Relaxed structures: MgZr2O5

Biaxial strain was applied to MgZr2O5 in the (001) plane. Positive strain is tensile. Indices refer to the conventional cell of the ordered crystal (Cmcm). The atoms and the rest of the lattice relaxed, so that the only stress is the imposed one.

MgZr2O5 (Cmcm), -1.5% biaxial strain in the (001) plane, relaxed in PBEsol (VASP):
{"group": "Cmcm", "cell": {"a": 3.905, "b": 10.2, "c": 10.545}, "sites": [["Mg", "4c", 0, 0.1853, 0.75], ["O", "4c", 0, 0.2303, 0.25], ["O", "8f", 0, 0.05, 0.6131], ["O", "8f", 0, 0.3038, 0.5695], ["Zr", "8f", 0, 0.1371, 0.0697]]}

MgZr2O5 (Cmcm), -0.75% biaxial strain in the (001) plane, relaxed in PBEsol (VASP):
{"group": "Cmcm", "cell": {"a": 3.935, "b": 10.277, "c": 10.484}, "sites": [["Mg", "4c", 0, 0.1857, 0.25], ["O", "4c", 0, 0.2304, 0.75], ["O", "8f", 0, 0.0493, 0.1135], ["O", "8f", 0, 0.3042, 0.0692], ["Zr", "8f", 0, 0.137, 0.5692]]}

MgZr2O5 (Cmcm), +0.75% biaxial strain in the (001) plane, relaxed in PBEsol (VASP):
{"group": "Cmcm", "cell": {"a": 3.994, "b": 10.433, "c": 10.372}, "sites": [["Mg", "4c", 0, 0.1862, 0.25], ["O", "4c", 0, 0.2302, 0.75], ["O", "8f", 0, 0.048, 0.1142], ["O", "8f", 0, 0.3048, 0.0686], ["Zr", "8f", 0, 0.1369, 0.5682]]}

MgZr2O5 (Cmcm), +1.5% biaxial strain in the (001) plane, relaxed in PBEsol (VASP):
{"group": "Cmcm", "cell": {"a": 4.024, "b": 10.51, "c": 10.322}, "sites": [["Mg", "4c", 0, 0.1864, 0.25], ["O", "4c", 0, 0.2299, 0.75], ["O", "8f", 0, 0.0474, 0.1145], ["O", "8f", 0, 0.3049, 0.0683], ["Zr", "8f", 0, 0.1369, 0.5677]]}

MgZr2O5 (Cmcm), +1.5% biaxial strain in the (001) plane, other dimensions held, relaxed in PBEsol (VASP):
{"group": "Cmcm", "cell": {"a": 4.024, "b": 10.51, "c": 10.426}, "sites": [["Mg", "4c", 0, 0.1856, 0.25], ["O", "4c", 0, 0.2284, 0.75], ["O", "8f", 0, 0.0475, 0.1136], ["O", "8f", 0, 0.3046, 0.068], ["Zr", "8f", 0, 0.137, 0.5679]]}
